Relaxed structures from a DFT study of Ta on Y's site in Y2O3 (Ia-3)

They can include metastable forms and reference structures, such as a clean host or a free molecule. Learned potentials proposed many of the starting structures, and made any amorphous part.

A periodic cell (O48TaY31, charge -2), relaxed in r2SCAN:
80
Lattice="0 0 -10.6087 0 10.6087 0 10.6087 0 0" pbc="T T T"
Y 7.967 7.646 -10.579
Y 2.704 8.329 -10.573
Y 5.374 10.566 -10.58
Y 0.149 0.144 -10.506
Y 2.511 2.93 -10.423
O 3.901 1.34 -9.711
O 6.778 3.934 -9.57
O 1.506 6.736 -9.559
O 9.178 9.267 -9.546
O 9.492 1.536 -9.224
O 0.887 3.982 -9.211
O 3.912 4.348 -9.186
O 6.326 6.829 -9.239
O 4.23 9.239 -9.17
O 6.69 1.057 -9.101
O 9.221 6.401 -9.092
O 1.49 9.615 -9.026
Ta 2.705 0.51 -8.257
Y 5.221 2.658 -8.315
Y 0.044 7.986 -8.288
Y 8.319 0.017 -7.956
Y 7.603 5.304 -7.967
Y 2.29 5.252 -7.929
Y 0.177 2.56 -7.699
Y 5.239 8 -7.583
O 1.461 0.778 -6.767
O 4.255 1.244 -6.837
O 9.198 4.272 -6.809
O 3.91 6.28 -6.789
O 6.729 9.542 -6.821
O 6.303 3.763 -6.689
O 1.03 6.779 -6.673
O 9.58 9.102 -6.666
O 9.198 1.362 -6.345
O 6.791 6.665 -6.341
O 1.423 3.908 -6.247
O 4.001 9.012 -6.054
Y 2.709 2.272 -5.419
Y 7.989 2.976 -5.344
Y 5.305 5.285 -5.304
Y 10.573 5.291 -5.319
Y 2.657 7.554 -5.266
Y 7.964 8.282 -5.308
Y 0.01 10.566 -5.265
Y 5.313 10.555 -5.345
O 6.845 1.363 -4.268
O 3.819 3.875 -4.301
O 9.113 6.692 -4.237
O 1.497 9.194 -4.217
O 1.073 1.501 -3.994
O 3.958 1.034 -3.866
O 9.545 3.807 -3.933
O 4.271 6.712 -3.881
O 6.406 9.093 -3.909
O 6.693 4.246 -3.82
O 1.358 6.309 -3.758
O 9.257 9.551 -3.791
Y 5.311 2.626 -2.999
Y 0.025 7.961 -2.948
Y 2.351 0.007 -2.677
Y 8.29 5.31 -2.655
Y 7.654 0.006 -2.644
Y 3.001 5.238 -2.618
Y 0.023 2.665 -2.342
Y 5.318 7.943 -2.329
O 9.267 1.087 -1.493
O 6.692 6.359 -1.5
O 3.974 9.563 -1.501
O 6.376 1.475 -1.385
O 4.285 3.792 -1.4
O 1.36 4.268 -1.448
O 9.537 6.841 -1.371
O 1.097 9.139 -1.325
O 1.528 1.414 -1.185
O 9.111 3.96 -1.051
O 6.837 9.222 -1.051
O 3.808 6.693 -1.042
Y 7.958 2.329 -0.001
Y 5.29 5.291 -0.023
Y 10.604 5.372 -0.015

A periodic cell (O96TaY63, charge +2), relaxed in r2SCAN:
160
Lattice="-10.6087 -10.6087 0 -10.6087 0 -10.6087 0 -10.6087 -10.6087" pbc="T T T"
O -12.03 -11.982 -20.166
O -14.863 -14.426 -19.838
O -17.298 -17.008 -19.726
Y -13.604 -15.913 -18.562
Y -12.908 -10.608 -18.565
Y -15.914 -13.261 -18.223
Y -10.608 -7.944 -18.247
O -9.063 -9.709 -17.564
O -17.032 -19.881 -17.406
O -17.291 -14.88 -17.41
O -14.524 -11.656 -17.409
O -14.907 -17.447 -17.282
O -11.645 -12.108 -17.289
O -19.723 -17.344 -16.977
O -14.421 -14.549 -16.953
O -12.03 -9.235 -16.965
Y -13.257 -18.229 -15.91
Y -15.917 -15.908 -15.906
Y -18.567 -13.607 -15.915
Y -13.266 -12.927 -15.913
Y -10.605 -10.65 -15.91
Y -7.938 -8.311 -15.917
Y -10.605 -5.31 -15.914
O -14.44 -19.857 -14.892
O -17.415 -17.311 -14.885
O -12.1 -14.536 -14.866
O -9.095 -11.988 -14.874
O -14.407 -9.231 -14.873
O -9.552 -9.111 -14.597
O -11.657 -17.414 -14.532
O -16.959 -14.426 -14.53
O -14.86 -12.103 -14.527
O -6.678 -9.573 -14.459
O -11.651 -6.8 -14.543
O -14.54 -16.968 -14.417
O -19.841 -14.876 -14.422
O -9.225 -14.868 -14.429
O -11.968 -11.643 -14.433
Y -15.913 -18.565 -13.599
Y -10.608 -13.267 -13.598
Y -18.227 -15.913 -13.261
Y -12.923 -15.913 -13.261
Y -13.598 -10.602 -13.27
Y -8.293 -10.611 -13.255
Y -2.989 -10.616 -13.252
Y -12.914 -5.304 -13.261
Y -10.608 -18.559 -12.925
Y -15.913 -13.261 -12.923
Y -5.303 -13.266 -12.907
Y -10.606 -7.952 -12.929
O -11.969 -20.182 -12.089
O -9.225 -16.957 -12.094
O -14.54 -14.858 -12.105
O -17.286 -11.644 -12.064
O -6.676 -11.646 -12.107
O -11.989 -9.558 -12.109
O -9.232 -6.341 -12.1
O -11.657 -14.412 -11.99
O -9.562 -12.096 -11.994
O -14.887 -9.116 -11.976
O -4.251 -9.114 -11.995
O -6.351 -6.792 -11.992
O -11.651 -3.809 -11.979
O -20.16 -12.106 -11.926
O -12.1 -17.29 -11.656
O -6.793 -14.54 -11.652
O -9.114 -9.224 -11.674
O -12.093 -6.68 -11.65
O -17.415 -14.515 -11.637
O -14.44 -11.969 -11.63
O -3.798 -11.986 -11.649
Y -10.605 -21.176 -10.612
Y -7.994 -18.205 -10.615
Y -10.619 -15.898 -10.613
Y -13.257 -13.597 -10.612
Y -18.547 -12.907 -10.605
Y -7.956 -12.914 -10.608
Y -15.885 -10.605 -10.63
Y -10.606 -10.605 -10.611
Y -5.302 -10.606 -10.603
Y -13.25 -8.291 -10.612
Y -2.657 -8.291 -10.609
Y -7.959 -7.611 -10.607
Y -15.909 -5.305 -10.61
Y -10.605 -5.298 -10.608
Y -5.308 -5.309 -10.616
Y -13.251 -2.992 -10.603
O -9.114 -14.535 -9.566
O -12.107 -11.979 -9.569
O -6.796 -9.226 -9.568
O -14.429 -6.693 -9.552
O -3.812 -6.668 -9.57
O -9.115 -3.873 -9.545
O -17.589 -9.355 -9.375
O -9.577 -17.395 -9.242
O -14.907 -14.379 -9.241
O -6.344 -12.102 -9.233
O -11.666 -9.116 -9.228
O -1.037 -9.109 -9.233
O -9.565 -6.782 -9.227
O -12.001 -14.859 -9.122
O -17.031 -11.944 -9.117
O -9.232 -11.65 -9.119
O -14.571 -9.561 -9.117
O -3.915 -9.561 -9.113
O -6.682 -6.337 -9.112
O -11.977 -4.25 -9.09
O -9.063 -0.9 -8.959
Y -10.609 -13.257 -8.302
Y -5.305 -7.956 -8.299
Y -15.9 -7.942 -8.29
Y -10.608 -2.665 -8.275
Y -8.3 -15.911 -7.96
Ta -18.195 -10.608 -7.957
Y -12.921 -10.609 -7.957
Y -7.611 -10.608 -7.957
Y -8.3 -5.307 -7.954
Y -2.995 -5.304 -7.96
Y -10.61 -7.96 -7.612
Y -5.292 -2.666 -7.624
O -14.572 -11.657 -6.796
O -9.232 -9.568 -6.795
O -12.001 -6.359 -6.791
O -1.369 -6.358 -6.823
O -6.689 -4.209 -6.796
O -9.565 -14.435 -6.686
O -11.666 -12.102 -6.685
O -6.344 -9.116 -6.681
O -4.255 -6.791 -6.685
O -9.577 -3.823 -6.672
O -6.98 -1.253 -6.539
O -3.82 -3.915 -6.362
O -6.795 -11.991 -6.346
O -12.107 -9.239 -6.344
O -9.114 -6.682 -6.348
Y -13.25 -12.926 -5.301
Y -15.885 -10.612 -5.283
Y -10.606 -10.612 -5.302
Y -5.302 -10.611 -5.311
Y -7.956 -8.303 -5.306
Y -2.643 -7.616 -5.31
Y -10.619 -5.32 -5.3
Y -5.301 -5.303 -5.304
Y -7.994 -3.012 -5.299
O -6.793 -6.677 -4.261
O -1.485 -3.928 -4.263
O -9.114 -11.993 -4.24
O -9.562 -9.122 -3.92
O -6.355 -3.789 -3.939
O -4.278 -1.493 -3.937
O -11.989 -11.659 -3.804
O -6.676 -9.571 -3.806
O -3.921 -6.343 -3.821
Y -10.605 -13.265 -2.984
Y -5.303 -7.952 -3.006
Y -8.293 -10.607 -2.658
Y -7.607 -5.304 -2.652
O -3.921 -4.265 -1.484
O -6.355 -6.82 -1.365
O -9.095 -9.229 -1.04

A periodic cell (O96TaY63), relaxed in r2SCAN:
160
Lattice="-10.6087 -10.6087 0 -10.6087 0 -10.6087 0 -10.6087 -10.6087" pbc="T T T"
O -12.038 -11.971 -20.166
O -14.864 -14.425 -19.839
O -17.304 -16.983 -19.705
Y -13.603 -15.914 -18.57
Y -12.922 -10.604 -18.572
Y -10.544 -8 -18.292
Y -15.92 -13.265 -18.229
O -17.159 -19.867 -17.523
O -17.299 -14.867 -17.409
O -14.537 -11.662 -17.417
O -9.15 -9.736 -17.438
O -14.905 -17.456 -17.29
O -11.666 -12.115 -17.291
O -19.724 -17.335 -16.971
O -14.428 -14.555 -16.961
O -12.049 -9.243 -16.97
Y -13.261 -18.233 -15.91
Y -15.928 -15.92 -15.924
Y -10.614 -15.923 -15.905
Y -18.572 -13.606 -15.915
Y -13.272 -12.931 -15.919
Y -10.615 -10.659 -15.904
Y -7.957 -8.325 -15.928
O -14.417 -19.836 -14.869
O -17.421 -17.31 -14.894
O -12.112 -14.542 -14.877
O -9.135 -12.015 -14.851
O -14.409 -9.237 -14.884
O -9.562 -9.12 -14.579
O -11.668 -17.411 -14.539
O -16.959 -14.43 -14.539
O -14.873 -12.107 -14.543
O -6.681 -9.552 -14.474
O -11.646 -6.798 -14.545
O -14.549 -16.954 -14.432
O -19.841 -14.872 -14.423
O -9.25 -14.91 -14.381
O -11.993 -11.664 -14.429
Y -15.912 -18.57 -13.616
Y -10.614 -13.277 -13.601
Y -18.223 -15.913 -13.267
Y -12.936 -15.91 -13.266
Y -13.599 -10.606 -13.277
Y -8.29 -10.625 -13.285
Y -2.986 -10.604 -13.259
Y -12.915 -5.303 -13.266
Y -10.611 -18.554 -12.929
Y -15.913 -13.264 -12.929
Y -5.297 -13.271 -12.923
Y -10.599 -7.953 -12.935
O -11.976 -20.158 -12.084
O -9.248 -16.968 -12.069
O -14.554 -14.87 -12.105
O -17.269 -11.653 -12.078
O -6.674 -11.649 -12.121
O -11.975 -9.56 -12.121
O -9.229 -6.34 -12.106
O -11.687 -14.4 -11.995
O -9.561 -12.101 -11.995
O -14.851 -9.127 -11.985
O -4.269 -9.114 -11.994
O -6.35 -6.789 -11.999
O -11.65 -3.805 -11.98
O -20.153 -12.089 -11.921
O -12.12 -17.275 -11.664
O -14.408 -11.993 -11.669
O -9.101 -9.229 -11.687
O -12.085 -6.676 -11.657
O -17.422 -14.515 -11.645
O -6.794 -14.539 -11.636
O -3.802 -11.983 -11.642
Y -10.563 -21.116 -10.567
Y -10.629 -15.879 -10.623
Y -13.275 -13.6 -10.601
Y -18.533 -12.893 -10.588
Y -7.953 -12.911 -10.616
Y -15.852 -10.634 -10.601
Y -10.596 -10.606 -10.624
Y -5.305 -10.606 -10.613
Y -13.237 -8.298 -10.622
Y -2.672 -8.278 -10.617
Y -7.957 -7.61 -10.617
Y -10.6 -5.291 -10.612
Y -5.317 -5.292 -10.601
Y -13.25 -2.982 -10.602
Y -8.057 -18.266 -10.512
O -9.12 -14.504 -9.572
O -12.096 -11.975 -9.58
O -17.329 -9.26 -9.607
O -6.805 -9.228 -9.573
O -14.417 -6.688 -9.567
O -3.825 -6.659 -9.566
O -9.112 -3.881 -9.551
O -9.644 -17.286 -9.223
O -14.926 -14.369 -9.238
O -6.345 -12.1 -9.236
O -11.631 -9.109 -9.243
O -1.106 -9.088 -9.234
O -9.569 -6.786 -9.238
O -12.012 -14.841 -9.115
O -17.085 -11.887 -9.123
O -9.228 -11.639 -9.124
O -14.498 -9.557 -9.121
O -3.942 -9.561 -9.115
O -6.697 -6.348 -9.125
O -11.978 -4.251 -9.098
O -9.131 -0.939 -8.979
Y -10.609 -13.252 -8.309
Y -15.885 -7.956 -8.332
Y -5.311 -7.947 -8.303
Y -10.602 -2.654 -8.274
Ta -18.461 -10.239 -8.236
Y -8.317 -15.903 -7.964
Y -12.892 -10.607 -7.959
Y -7.61 -10.606 -7.961
Y -8.307 -5.306 -7.948
Y -3.009 -5.283 -7.948
Y -10.603 -7.957 -7.612
Y -5.37 -2.591 -7.572
O -14.513 -11.632 -6.813
O -9.226 -9.57 -6.802
O -11.999 -6.355 -6.801
O -1.373 -6.351 -6.825
O -6.695 -4.296 -6.797
O -9.568 -14.425 -6.686
O -11.639 -12.1 -6.682
O -6.345 -9.115 -6.688
O -4.255 -6.799 -6.686
O -9.585 -3.829 -6.671
O -6.802 -11.989 -6.35
O -12.09 -9.23 -6.347
O -9.119 -6.69 -6.346
O -3.83 -3.908 -6.344
O -6.65 -1.537 -6.091
Y -13.256 -12.914 -5.308
Y -10.599 -10.609 -5.3
Y -5.302 -10.607 -5.314
Y -7.952 -8.304 -5.304
Y -2.631 -7.62 -5.328
Y -5.304 -5.31 -5.298
Y -0.008 -5.317 -5.324
Y -7.948 -3.034 -5.27
Y -5.315 -0.046 -5.332
O -1.483 -3.922 -4.259
O -9.108 -11.991 -4.24
O -6.796 -6.702 -4.249
O -9.562 -9.114 -3.939
O -6.341 -3.867 -3.885
O -4.239 -1.484 -3.919
O -11.972 -11.65 -3.802
O -6.672 -9.58 -3.814
O -3.915 -6.361 -3.811
Y -10.6 -13.254 -2.976
Y -5.306 -7.96 -2.984
Y -8.285 -10.605 -2.651
Y -7.613 -5.342 -2.618
O -3.918 -4.264 -1.484
O -6.358 -6.833 -1.347
O -9.106 -9.217 -1.111
Y -5.32 -5.319 -0.006

A periodic cell (O96TaY63, charge -2), relaxed in r2SCAN:
160
Lattice="-10.6087 -10.6087 0 -10.6087 0 -10.6087 0 -10.6087 -10.6087" pbc="T T T"
Y -21.075 -21.064 -21.091
O -12.036 -11.959 -20.143
O -17.282 -16.866 -19.769
O -14.849 -14.407 -19.845
Ta -18.563 -20.656 -18.839
Y -13.611 -15.92 -18.589
Y -12.915 -10.594 -18.568
Y -10.446 -8.031 -18.315
Y -15.923 -13.272 -18.235
O -16.998 -19.92 -17.425
O -17.3 -14.87 -17.403
O -14.541 -11.665 -17.422
O -14.912 -17.436 -17.302
O -11.664 -12.117 -17.28
O -9.179 -9.813 -17.339
O -14.427 -14.551 -16.97
O -12.049 -9.249 -16.954
O -19.78 -17.278 -16.854
Y -7.93 -8.316 -16.008
Y -13.27 -18.229 -15.923
Y -15.923 -15.918 -15.927
Y -18.579 -13.609 -15.918
Y -13.27 -12.932 -15.927
Y -10.631 -10.646 -15.871
O -14.398 -19.835 -14.861
O -17.401 -17.309 -14.909
O -12.11 -14.545 -14.887
O -14.407 -9.246 -14.895
O -9.13 -12.021 -14.84
O -11.671 -17.406 -14.555
O -14.879 -12.111 -14.556
O -9.557 -9.115 -14.561
O -16.959 -14.431 -14.546
O -6.678 -9.558 -14.463
O -11.66 -6.792 -14.527
O -14.545 -16.955 -14.437
O -19.84 -14.851 -14.407
O -9.252 -14.922 -14.388
O -12.003 -11.687 -14.409
Y -15.917 -18.582 -13.627
Y -10.607 -13.28 -13.604
Y -18.223 -15.923 -13.282
Y -12.935 -15.911 -13.271
Y -13.605 -10.61 -13.275
Y -8.287 -10.608 -13.295
Y -12.913 -5.296 -13.256
Y -2.964 -10.597 -13.249
Y -10.607 -18.551 -12.931
Y -15.92 -13.265 -12.932
Y -5.288 -13.265 -12.929
Y -10.597 -7.95 -12.937
O -11.971 -20.131 -12.087
O -9.254 -16.948 -12.062
O -14.555 -14.879 -12.11
O -17.258 -11.652 -12.116
O -6.675 -11.646 -12.124
O -11.975 -9.56 -12.127
O -9.229 -6.341 -12.106
O -11.699 -14.384 -12.006
O -9.562 -12.104 -11.992
O -14.838 -9.132 -11.995
O -4.277 -9.118 -11.996
O -6.353 -6.804 -12.006
O -11.637 -3.799 -11.967
O -20.135 -12.064 -11.941
O -12.125 -17.26 -11.671
O -17.418 -14.539 -11.669
O -6.791 -14.528 -11.653
O -14.39 -12.009 -11.692
O -9.106 -9.231 -11.675
O -3.798 -11.972 -11.634
O -12.09 -6.676 -11.645
Y -10.624 -15.856 -10.633
Y -13.28 -13.608 -10.599
Y -18.515 -12.893 -10.58
Y -7.95 -12.916 -10.617
Y -15.85 -10.67 -10.581
Y -10.606 -10.608 -10.629
Y -5.303 -10.606 -10.62
Y -13.262 -8.298 -10.61
Y -2.66 -8.285 -10.623
Y -7.958 -7.61 -10.622
Y -10.601 -5.288 -10.605
Y -5.313 -5.296 -10.606
Y -13.23 -2.958 -10.592
Y -8.091 -18.28 -10.43
O -17.342 -9.306 -9.67
O -9.109 -14.496 -9.563
O -12.105 -11.973 -9.58
O -6.809 -9.23 -9.58
O -14.423 -6.685 -9.573
O -3.832 -6.678 -9.57
O -9.103 -3.906 -9.562
O -16.889 -12.127 -9.268
O -9.71 -17.231 -9.215
O -14.88 -14.435 -9.233
O -6.345 -12.101 -9.239
O -11.636 -9.11 -9.246
O -1.153 -9.069 -9.215
O -9.57 -6.795 -9.239
O -12.003 -14.827 -9.113
O -9.228 -11.631 -9.131
O -3.955 -9.573 -9.113
O -14.515 -9.544 -9.109
O -6.698 -6.354 -9.132
O -11.97 -4.245 -9.097
O -9.097 -0.997 -9.027
Y -10.6 -13.252 -8.31
Y -15.99 -7.953 -8.311
Y -5.309 -7.952 -8.312
Y -10.564 -2.615 -8.288
Y -12.911 -10.603 -7.96
Y -7.609 -10.609 -7.969
Y -8.305 -5.304 -7.953
Y -2.992 -5.305 -7.951
Y -8.318 -15.954 -7.937
Y -10.607 -7.96 -7.619
Y -5.349 -2.616 -7.587
O -14.491 -11.659 -6.809
O -9.227 -9.57 -6.818
O -12.001 -6.357 -6.815
O -1.388 -6.331 -6.796
O -6.688 -4.328 -6.794
O -9.571 -14.414 -6.684
O -11.632 -12.096 -6.686
O -6.347 -9.121 -6.699
O -4.26 -6.817 -6.687
O -9.574 -3.826 -6.679
O -6.805 -11.991 -6.358
O -12.093 -9.227 -6.354
O -9.124 -6.692 -6.354
O -3.801 -3.935 -6.33
O -6.62 -1.576 -6.091
Y -13.252 -12.916 -5.301
Y -10.599 -10.607 -5.307
Y -5.302 -10.609 -5.318
Y -7.951 -8.305 -5.314
Y -2.616 -7.622 -5.335
Y -10.615 -5.309 -5.311
Y -5.294 -5.316 -5.295
Y -0.031 -5.302 -5.316
Y -7.938 -3.037 -5.274
Y -5.317 -0.046 -5.346
O -9.107 -11.982 -4.259
O -6.798 -6.708 -4.258
O -1.494 -3.902 -4.222
O -9.567 -9.099 -3.965
O -6.334 -3.873 -3.884
O -4.207 -1.501 -3.902
O -11.958 -11.635 -3.806
O -6.67 -9.574 -3.834
O -3.912 -6.363 -3.803
Y -10.588 -13.23 -2.956
Y -5.304 -7.965 -2.982
Y -8.284 -10.598 -2.65
Y -7.61 -5.354 -2.609
O -3.899 -4.235 -1.496
O -6.335 -6.82 -1.373
O -9.096 -9.185 -1.163
Y -5.308 -5.319 -0.027

A periodic cell (O96TaY63, charge -1, atomic moments summing to 0.7 μB), relaxed in r2SCAN:
160
Lattice="-10.6087 -10.6087 0 -10.6087 0 -10.6087 0 -10.6087 -10.6087" pbc="T T T"
Y -21.103 -21.094 -21.123
O -12.05 -11.966 -20.16
O -14.863 -14.421 -19.843
O -17.304 -16.956 -19.711
Ta -18.512 -20.783 -18.861
Y -13.605 -15.915 -18.577
Y -12.917 -10.602 -18.574
Y -10.498 -8.021 -18.307
Y -15.917 -13.265 -18.232
O -17.071 -19.83 -17.45
O -17.299 -14.863 -17.41
O -14.537 -11.66 -17.419
O -9.155 -9.773 -17.399
O -14.893 -17.438 -17.298
O -11.666 -12.116 -17.286
O -19.723 -17.323 -16.954
O -14.428 -14.55 -16.963
O -12.043 -9.243 -16.967
Y -7.938 -8.328 -15.951
Y -13.262 -18.23 -15.917
Y -15.928 -15.923 -15.931
Y -18.571 -13.606 -15.915
Y -13.27 -12.93 -15.922
Y -10.618 -10.655 -15.896
O -14.409 -19.833 -14.867
O -17.414 -17.307 -14.893
O -12.111 -14.542 -14.882
O -14.407 -9.236 -14.89
O -9.133 -12.018 -14.847
O -9.556 -9.121 -14.571
O -11.668 -17.409 -14.545
O -16.955 -14.429 -14.542
O -14.876 -12.107 -14.548
O -6.676 -9.552 -14.461
O -11.645 -6.797 -14.544
O -14.547 -16.95 -14.436
O -19.839 -14.867 -14.423
O -9.248 -14.911 -14.386
O -11.996 -11.672 -14.421
Y -15.908 -18.571 -13.619
Y -10.611 -13.278 -13.603
Y -18.221 -15.912 -13.269
Y -12.935 -15.91 -13.269
Y -13.602 -10.607 -13.276
Y -8.288 -10.622 -13.289
Y -2.975 -10.601 -13.256
Y -12.914 -5.301 -13.268
Y -10.61 -18.558 -12.93
Y -15.916 -13.262 -12.928
Y -5.294 -13.268 -12.928
Y -10.598 -7.954 -12.938
O -11.971 -20.149 -12.083
O -9.252 -16.961 -12.067
O -14.552 -14.873 -12.108
O -17.265 -11.655 -12.09
O -6.674 -11.648 -12.121
O -11.973 -9.562 -12.124
O -9.228 -6.343 -12.11
O -11.692 -14.393 -12
O -9.562 -12.102 -11.994
O -14.845 -9.129 -11.991
O -4.268 -9.114 -11.994
O -6.348 -6.792 -12.001
O -11.646 -3.804 -11.982
O -20.142 -12.08 -11.937
O -12.121 -17.268 -11.668
O -17.416 -14.522 -11.65
O -14.402 -11.999 -11.679
O -9.101 -9.231 -11.685
O -12.087 -6.679 -11.66
O -6.795 -14.536 -11.641
O -3.803 -11.981 -11.643
Y -10.626 -15.872 -10.631
Y -13.278 -13.599 -10.602
Y -18.536 -12.891 -10.577
Y -7.952 -12.91 -10.62
Y -15.86 -10.645 -10.589
Y -10.598 -10.605 -10.627
Y -5.301 -10.605 -10.617
Y -13.248 -8.298 -10.621
Y -2.659 -8.284 -10.619
Y -7.956 -7.61 -10.62
Y -10.602 -5.292 -10.611
Y -5.314 -5.291 -10.602
Y -13.242 -2.974 -10.6
Y -8.074 -18.286 -10.472
O -17.31 -9.258 -9.653
O -9.119 -14.495 -9.572
O -12.097 -11.972 -9.583
O -6.804 -9.228 -9.577
O -14.418 -6.686 -9.571
O -3.824 -6.663 -9.569
O -9.109 -3.907 -9.563
O -9.669 -17.257 -9.219
O -14.915 -14.382 -9.237
O -6.345 -12.1 -9.238
O -17.04 -11.939 -9.157
O -11.631 -9.108 -9.246
O -1.118 -9.08 -9.225
O -9.568 -6.794 -9.24
O -12.01 -14.834 -9.119
O -9.228 -11.635 -9.127
O -14.498 -9.554 -9.118
O -3.946 -9.563 -9.116
O -6.696 -6.35 -9.127
O -11.978 -4.255 -9.107
O -9.153 -1.014 -9.009
Y -10.609 -13.25 -8.312
Y -15.917 -7.964 -8.323
Y -5.307 -7.947 -8.308
Y -10.59 -2.639 -8.285
Y -8.32 -15.906 -7.964
Y -12.896 -10.604 -7.962
Y -7.608 -10.605 -7.965
Y -8.307 -5.304 -7.953
Y -3.001 -5.288 -7.952
Y -10.602 -7.957 -7.616
Y -5.371 -2.585 -7.583
O -14.507 -11.636 -6.817
O -9.225 -9.57 -6.809
O -11.995 -6.353 -6.807
O -1.371 -6.345 -6.822
O -6.694 -4.299 -6.801
O -9.567 -14.418 -6.687
O -11.637 -12.097 -6.686
O -6.344 -9.115 -6.693
O -4.254 -6.802 -6.689
O -9.581 -3.829 -6.675
O -6.801 -11.988 -6.353
O -12.089 -9.228 -6.352
O -9.117 -6.691 -6.351
O -3.823 -3.914 -6.345
O -6.645 -1.537 -6.095
Y -13.258 -12.913 -5.309
Y -15.927 -10.637 -5.35
Y -10.598 -10.609 -5.303
Y -5.299 -10.605 -5.316
Y -7.95 -8.303 -5.307
Y -2.622 -7.619 -5.335
Y -10.611 -5.313 -5.302
Y -5.302 -5.309 -5.302
Y -0.009 -5.318 -5.328
Y -7.944 -3.03 -5.276
O -9.106 -11.988 -4.25
O -6.795 -6.702 -4.254
O -1.482 -3.919 -4.258
O -9.564 -9.109 -3.954
O -6.341 -3.867 -3.888
O -4.229 -1.487 -3.918
O -11.966 -11.646 -3.807
O -6.67 -9.578 -3.822
O -3.914 -6.361 -3.814
Y -10.594 -13.245 -2.971
Y -5.306 -7.961 -2.981
Y -8.284 -10.604 -2.65
Y -7.613 -5.348 -2.613
O -3.916 -4.26 -1.488
O -6.351 -6.827 -1.354
O -9.098 -9.202 -1.146
Y -5.321 -5.324 -0.01
